Relaxed structures: Si2N2O

In Si2N2O, one O atom in 6 was replaced by F or Cl. All runs used one cell of 30 atoms, in which the atoms and the lattice relaxed.

F substituting for O in Si2N2O (Cmc21), 1 in 6, spin-polarized, relaxed in LDA (VASP):
30
Lattice="5.3071 -0.0278 4.8572 -2.3962 4.7354 4.8572 -2.8886 -4.6717 4.8332" pbc="T T T"
O -0.556 -0.898 1.561
Si 1.984 -0.23 3.568
Si -1.092 1.672 3.568
F 0.641 1.036 3.792
N 1.395 -1.68 4.291
N 3.448 0.316 4.315
N -2.126 0.497 4.291
N -1.258 3.226 4.315
Si 0.929 -1.546 5.942
Si -1.798 0.14 5.942
Si 3.545 0.095 6.021
Si -1.499 3.214 6.021
O -0.57 -0.921 6.118
N 1.023 -3.083 6.718
N -3.216 -0.463 6.718
N 2.072 -0.493 6.704
N -1.366 1.633 6.704
N 3.87 1.63 6.741
N -0.271 4.19 6.741
Si 1.539 -3.162 8.362
Si 1.776 -0.149 8.365
Si -3.516 -0.036 8.362
Si -0.927 1.522 8.365
O 0.572 0.925 8.554
N 1.332 -1.633 9.131
N -2.056 0.462 9.131
Si 0.934 -1.514 10.795
Si -1.772 0.159 10.795
O -0.533 -0.862 11.031
O 0.709 1.146 13.352

Cl substituting for O in Si2N2O (Cmc21), 1 in 6, spin-polarized, relaxed in LDA (VASP):
30
Lattice="5.3774 -0.0662 4.8536 -2.462 4.7812 4.8536 -2.8782 -4.6549 4.8135" pbc="T T T"
O -0.508 -0.822 1.729
Si 2.235 -0.376 3.585
Si -1.335 1.831 3.585
Cl 0.769 1.243 3.882
N 1.51 -1.767 4.293
N 3.697 0.176 4.344
N -2.255 0.561 4.293
N -1.495 3.386 4.344
Si 0.948 -1.572 5.913
Si -1.83 0.146 5.913
O -0.548 -0.886 6.016
Si 3.633 0.057 6.067
Si -1.573 3.276 6.067
N 1.014 -3.104 6.718
N -3.23 -0.48 6.718
N 2.122 -0.548 6.678
N 3.765 1.641 6.744
N -1.438 1.654 6.678
N -0.214 4.102 6.744
Si 1.643 -3.192 8.33
Si 1.773 -0.184 8.325
Si -3.59 0.044 8.33
Si -0.957 1.504 8.325
O 0.522 0.845 8.455
N 1.379 -1.674 9.108
N -2.114 0.485 9.108
Si 0.956 -1.507 10.756
Si -1.776 0.182 10.756
O -0.466 -0.754 10.948
O 0.78 1.261 13.193
